Tetragonal V2MoSi2 from first principles

This crystal was built from V2WSi2 (P4/mbm) by replacing W by Mo.

How was it computed?
We optimised the atoms and lattice with plane-wave r2SCAN in our DFT code, keeping the symmetry. For comparison we relaxed it with PBEsol (our DFT code).

Computing times, on virtual CPUs of a shared AMD EPYC server
Method | k-points | One run
r2SCAN (our DFT code) | 5×5×10 | 38 s on 1 CPU
PBEsol (our DFT code) | 5×5×10 | 15 s on 1 CPU
rSCAN (GPAW) | 5×5×10 | not given
rMS-RPBEl (VASP) | 5×5×10 | not given
HSE06 (our DFT code) | 5×5×10 | 48 s on 4 CPUs
HISS (our DFT code) | 5×5×10 | 54 s on 4 CPUs
One run is the wall time to compute the 10-atom cell from scratch, at fixed geometry with those k-points, plus any analysis of its bands, orbitals and charges, which differs between methods.

The resistivity is only the part that phonons cause in a perfect, ordered crystal, by the Boltzmann equation with harmonic phonons and no thermal expansion. In tests, half of 74 compounds measured 1.1 to 2 times r2SCAN's value, or 1.2 to 2.1 times PBEsol's, in part from their defects. A quarter measured more, carbides often several times as much, and a few about a third less than was computed. With a mean free path under about 3 nm a real metal's resistivity begins to saturate. That is left out, and may be why PBEsol puts titanium's and vanadium's about 25% high. Vanadium's is 60% high in r2SCAN, which makes its coupling too strong. The mean over directions is the inverse of the mean conductivity, and is near a polycrystal's value.

Where are the atoms?
The crystal is tetragonal (P4/mbm). Its primitive cell in fractional coordinates:
a, b, c = 6.435, 6.435, 3.236 Å; α, β, γ = 90°, 90°, 90°
Si 0.3698 0.8698 0.5
Si 0.6302 0.1302 0.5
Si 0.1302 0.3698 0.5
Si 0.8698 0.6302 0.5
V 0.1678 0.6678 0
V 0.8322 0.3322 0
V 0.3322 0.1678 0
V 0.6678 0.8322 0
Mo 0 0 0.5
Mo 0.5 0.5 0.5

What does the calculation predict?
Property | r2SCAN | PBEsol
Formation energy (eV/atom) | −0.458 | −0.487
Volume per atom (Å³) | 13.40 | 13.23
Resistivity from phonons at 300 K (mean over directions), in μΩ cm | 57.3 | 56.9
Bulk modulus (GPa) | n/a | 214

It has no band gap in r2SCAN, and the states at the Fermi level are mainly V d and Mo d. It has none in HSE06 or HISS either.

What is known of its stability?
At 0 K, r2SCAN finds no imaginary vibration in a supercell of 160 atoms.